Trigonal Ru6CN2 from first principles

Ru6CN2 was derived from Ta6CN2 (P312; itself made from Ta2N by substitution) by replacing Ta by Ru.

Method
GPAW relaxed the cell in PBEsol, with GPAW's PBE PAW data sets, plane waves to 850 eV, Gaussian smearing of 0.1 eV. A copy was also relaxed with the machine-learned potential SevenNet-0 and LDA (VASP).

Computing times, on virtual CPUs of a shared server
Method | k-points | One run
PBEsol (GPAW) | 7×7×6 | 3 min on 4 CPUs
LDA (VASP) | 7×7×6 | not given
r2SCAN (VASP) | 7×7×6 | not given
SevenNet-0 | n/a | under 1 s on 1 CPU
One run is the wall time to compute the 9-atom cell from scratch, at fixed geometry with those k-points, plus any analysis of its bands, orbitals and charges, which differs between methods.

The density of states is a broadened average over interpolated bands, and can be 20% or more from the value at the Fermi level itself. The formation energy's elemental references include diamond-cubic C.

Structure
Trigonal, P312 (No. 149), with a = 4.860 Å, c = 4.905 Å
C 1b (0, 0, 1/2)
N 1f (2/3, 1/3, 1/2), 1c (1/3, 2/3, 0)
Ru 6l (0.3331, 0.3265, 0.242)

Stability
At 0 K, SevenNet-0 finds it unstable, with imaginary vibration at the zone centre (down to 162i cm⁻¹). In PBEsol it is unstable against its elements.

Properties
Property | Method and value
Formation energy (eV/atom) | PBEsol gives 0.298, SevenNet-0 gives 0.387, LDA gives 0.220
Volume per atom (Å³) | PBEsol gives 11.15, SevenNet-0 gives 11.40, LDA gives 11.00
Density of states at E_F (states/eV per atom) | PBEsol gives 0.94, LDA gives 0.91

It has no band gap in PBEsol, and the states at the Fermi level are mainly Ru d.